Relaxed structures: CaZn

In CaZn, one Zn atom in 16 (site 2 of 2) was replaced by Li or Mg. All runs used one cell of 32 atoms, in which the atoms and the lattice relaxed.

CaZn (P63/mmc), relaxed in r2SCAN (our DFT code) (doubtful: the k-mesh, or the interpolation on it, may be too coarse):
{"group": "P6_3/mmc", "cell": {"a": 4.325, "c": 14.305}, "sites": [["Ca", "4f", "1/3", "2/3", 0.6159], ["Zn", "2b", 0, 0, 0.25], ["Zn", "2c", "1/3", "2/3", 0.25]]}

CaZn (P63/mmc), relaxed in PBEsol (our DFT code):
{"group": "P6_3/mmc", "cell": {"a": 4.358, "c": 13.404}, "sites": [["Ca", "4f", "1/3", "2/3", 0.115], ["Zn", "2b", 0, 0, 0.25], ["Zn", "2d", "1/3", "2/3", 0.75]]}

CaZn (P63/mmc), relaxed in optPBE-vdW (VASP) (doubtful: it relaxed to a cell whose proportions differ from the given one's by over 8%):
{"group": "P6_3/mmc", "cell": {"a": 4.461, "c": 13.39}, "sites": [["Ca", "4f", "1/3", "2/3", 0.1135], ["Zn", "2b", 0, 0, 0.25], ["Zn", "2d", "1/3", "2/3", 0.75]]}

CaZn (P63/mmc), relaxed in HSE06 (our DFT code):
{"group": "P6_3/mmc", "cell": {"a": 4.43, "c": 13.973}, "sites": [["Ca", "4f", "1/3", "2/3", 0.1137], ["Zn", "2b", 0, 0, 0.25], ["Zn", "2d", "1/3", "2/3", 0.75]]}

Li substituting for Zn (site 2 of 2) in CaZn (P63/mmc), 1 in 16, relaxed in r2SCAN (our DFT code) (doubtful: the k-mesh, or the interpolation on it, may be too coarse):
{"group": "P-6m2", "cell": {"a": 8.716, "c": 14.108}, "sites": [["Ca", "2g", 0, 0, 0.3653], ["Ca", "2i", "2/3", "1/3", 0.1368], ["Ca", "6n", 0.0002, 0.5001, 0.3665], ["Ca", "6n", 0.1698, 0.3395, 0.136], ["Li", "1a", 0, 0, 0], ["Zn", "1c", "1/3", "2/3", 0], ["Zn", "1d", "1/3", "2/3", 0.5], ["Zn", "1f", "2/3", "1/3", 0.5], ["Zn", "3j", 0.0017, 0.5009, 0], ["Zn", "3j", 0.3408, 0.1704, 0], ["Zn", "3k", 0.1665, 0.3329, 0.5], ["Zn", "3k", 0.3331, 0.1665, 0.5]]}

Li substituting for Zn (site 2 of 2) in CaZn (P63/mmc), 1 in 16, relaxed in PBEsol (our DFT code):
{"group": "P-6m2", "cell": {"a": 8.726, "c": 13.482}, "sites": [["Ca", "2g", 0, 0, 0.3651], ["Ca", "2i", "2/3", "1/3", 0.1375], ["Ca", "6n", 0.0001, 0.5001, 0.3662], ["Ca", "6n", 0.1702, 0.3405, 0.137], ["Li", "1a", 0, 0, 0], ["Zn", "1c", "1/3", "2/3", 0], ["Zn", "1d", "1/3", "2/3", 0.5], ["Zn", "1f", "2/3", "1/3", 0.5], ["Zn", "3j", 0.0015, 0.5008, 0], ["Zn", "3j", 0.3393, 0.1696, 0], ["Zn", "3k", 0.1665, 0.3329, 0.5], ["Zn", "3k", 0.3331, 0.1665, 0.5]]}

Li substituting for Zn (site 2 of 2) in CaZn (P63/mmc), 1 in 16, relaxed in optPBE-vdW (VASP):
{"group": "P-6m2", "cell": {"a": 8.913, "c": 13.498}, "sites": [["Ca", "2g", 0, 0, 0.3635], ["Ca", "2i", "2/3", "1/3", 0.1391], ["Ca", "6n", 0.1703, 0.3405, 0.1393], ["Ca", "6n", 0.5, 0.0001, 0.3648], ["Li", "1a", 0, 0, 0], ["Zn", "1c", "1/3", "2/3", 0], ["Zn", "1d", "1/3", "2/3", 0.5], ["Zn", "1f", "2/3", "1/3", 0.5], ["Zn", "3j", 0.0005, 0.5002, 0], ["Zn", "3j", 0.3344, 0.1672, 0], ["Zn", "3k", 0.1665, 0.3329, 0.5], ["Zn", "3k", 0.333, 0.1665, 0.5]]}

Li substituting for Zn (site 2 of 2) in CaZn (P63/mmc), 1 in 16, relaxed in HSE06 (our DFT code):
{"group": "P-6m2", "cell": {"a": 8.897, "c": 13.946}, "sites": [["Ca", "2g", 0, 0, 0.3635], ["Ca", "2i", "2/3", "1/3", 0.1388], ["Ca", "6n", 0.1696, 0.3392, 0.1379], ["Ca", "6n", 0.5, 0, 0.3647], ["Li", "1a", 0, 0, 0], ["Zn", "1c", "1/3", "2/3", 0], ["Zn", "1d", "1/3", "2/3", 0.5], ["Zn", "1f", "2/3", "1/3", 0.5], ["Zn", "3j", 0.0016, 0.5008, 0], ["Zn", "3j", 0.3397, 0.1698, 0], ["Zn", "3k", 0.1665, 0.333, 0.5], ["Zn", "3k", 0.3332, 0.1666, 0.5]]}

Mg substituting for Zn (site 2 of 2) in CaZn (P63/mmc), 1 in 16, relaxed in r2SCAN (our DFT code) (doubtful: two programs disagree under PBEsol):
{"group": "P-6m2", "cell": {"a": 8.752, "c": 14.088}, "sites": [["Ca", "2g", 0, 0, 0.365], ["Ca", "2i", "2/3", "1/3", 0.1371], ["Ca", "6n", 0.1734, 0.3468, 0.1376], ["Ca", "6n", 0.5, 0, 0.3674], ["Mg", "1a", 0, 0, 0], ["Zn", "1c", "1/3", "2/3", 0], ["Zn", "1d", "1/3", "2/3", 0.5], ["Zn", "1f", "2/3", "1/3", 0.5], ["Zn", "3j", 0.002, 0.501, 0], ["Zn", "3j", 0.347, 0.1735, 0], ["Zn", "3k", 0.1663, 0.3325, 0.5], ["Zn", "3k", 0.3327, 0.1663, 0.5]]}

Mg substituting for Zn (site 2 of 2) in CaZn (P63/mmc), 1 in 16, relaxed in PBEsol (our DFT code) (doubtful: two programs disagree under PBEsol):
{"group": "P-6m2", "cell": {"a": 8.772, "c": 13.422}, "sites": [["Ca", "2g", 0, 0, 0.3644], ["Ca", "2i", "2/3", "1/3", 0.1385], ["Ca", "6n", 0.1743, 0.3485, 0.1389], ["Ca", "6n", 0.5, 0.0001, 0.3672], ["Mg", "1a", 0, 0, 0], ["Zn", "1c", "1/3", "2/3", 0], ["Zn", "1d", "1/3", "2/3", 0.5], ["Zn", "1f", "2/3", "1/3", 0.5], ["Zn", "3j", 0.0017, 0.5009, 0], ["Zn", "3j", 0.3462, 0.1731, 0], ["Zn", "3k", 0.1662, 0.3325, 0.5], ["Zn", "3k", 0.3327, 0.1663, 0.5]]}

Mg substituting for Zn (site 2 of 2) in CaZn (P63/mmc), 1 in 16, relaxed in optPBE-vdW (VASP):
{"group": "P-6m2", "cell": {"a": 8.967, "c": 13.414}, "sites": [["Ca", "2g", 0, 0, 0.3624], ["Ca", "2i", "2/3", "1/3", 0.1392], ["Ca", "6n", 0.174, 0.3481, 0.1403], ["Ca", "6n", 0.5001, 0.0003, 0.3655], ["Mg", "1a", 0, 0, 0], ["Zn", "1c", "1/3", "2/3", 0], ["Zn", "1d", "1/3", "2/3", 0.5], ["Zn", "1f", "2/3", "1/3", 0.5], ["Zn", "3j", 0.0006, 0.5003, 0], ["Zn", "3j", 0.3421, 0.171, 0], ["Zn", "3k", 0.1662, 0.3325, 0.5], ["Zn", "3k", 0.3326, 0.1663, 0.5]]}

Mg substituting for Zn (site 2 of 2) in CaZn (P63/mmc), 1 in 16, relaxed in HSE06 (our DFT code):
{"group": "P-6m2", "cell": {"a": 8.953, "c": 13.85}, "sites": [["Ca", "2g", 0, 0, 0.363], ["Ca", "2i", "2/3", "1/3", 0.1385], ["Ca", "6n", 0.1737, 0.3475, 0.1389], ["Ca", "6n", 0.5001, 0.0002, 0.3657], ["Mg", "1a", 0, 0, 0], ["Zn", "1c", "1/3", "2/3", 0], ["Zn", "1d", "1/3", "2/3", 0.5], ["Zn", "1f", "2/3", "1/3", 0.5], ["Zn", "3j", 0.002, 0.501, 0], ["Zn", "3j", 0.3461, 0.1731, 0], ["Zn", "3k", 0.1663, 0.3325, 0.5], ["Zn", "3k", 0.3327, 0.1664, 0.5]]}
